Computed properties of ScCuGa2 (Cmcm)

The starting structure is a calculated one from the Alexandria database (agm002184345).

Method
The DFT code relaxed the cell in r2SCAN, with the DFT code's soft PAW datasets, plane waves to 500 eV, Gaussian smearing of 0.1 eV. A copy was also relaxed with the hybrid HSE06, PBEsol and the machine-learned potential PET-MAD-S 1.6.

Computing times, on virtual CPUs of a shared AMD EPYC server
Method | k-points | One run
r2SCAN | 10×10×6 | 91 s on 1 CPU
PBEsol | 10×10×6 | 67 s on 1 CPU
r2SCAN+SOC | 10×10×6 | 2 min on 2 CPUs
HSE06 | 8×8×5 | 53 s on 6 CPUs
HSE12 | 8×8×5 | 60 s on 6 CPUs
PET-MAD-S 1.6 | n/a | under 1 s on 1 CPU
One run is the wall time to compute the 8-atom cell from scratch, at fixed geometry with those k-points, plus any analysis of its bands, orbitals and charges, which differs between methods.

HSE06 tends to make a metal's bands too wide and its moments too large, so a GGA is often nearer to measurement. The density of states is a broadened average over interpolated bands, and can be 20% or more from the value at the Fermi level itself.

Structure
The crystal is orthorhombic (Cmcm). Its primitive cell in POSCAR format:
ScCuGa2
1.0
2.0511 -4.8503 0
2.0511 4.8503 0
0 0 6.3785
Sc Cu Ga
2 2 4
Direct
0.9176 0.0824 0.25
0.0824 0.9176 0.75
0.2052 0.7948 0.25
0.7948 0.2052 0.75
0.6283 0.3717 0.0497
0.3717 0.6283 0.9503
0.3717 0.6283 0.5497
0.6283 0.3717 0.4503

Properties
Property | Method and value
Formation energy (eV/atom) | r2SCAN gives −0.526, HSE06 gives −0.519, PBEsol gives −0.522, PET-MAD-S 1.6 gives −0.529
Volume per atom (Å³) | r2SCAN gives 15.86, HSE06 gives 16.17, PBEsol gives 15.58, PET-MAD-S 1.6 gives 15.89
Bulk modulus (GPa) | r2SCAN gives 105, PBEsol gives 106, PET-MAD-S 1.6 gives 98
Density of states at E_F (states/eV per atom) | r2SCAN gives 0.39, HSE06 gives 0.32, PBEsol gives 0.43
Shear modulus (GPa) | r2SCAN gives 63, PBEsol gives 60, PET-MAD-S 1.6 gives 60
Debye temperature from elasticity (K) | r2SCAN gives 408, PBEsol gives 401, PET-MAD-S 1.6 gives 399

It has no band gap in r2SCAN. It has none in HSE06 or HSE12 either.

Stability
At 0 K, PBEsol finds no imaginary vibration at the zone centre.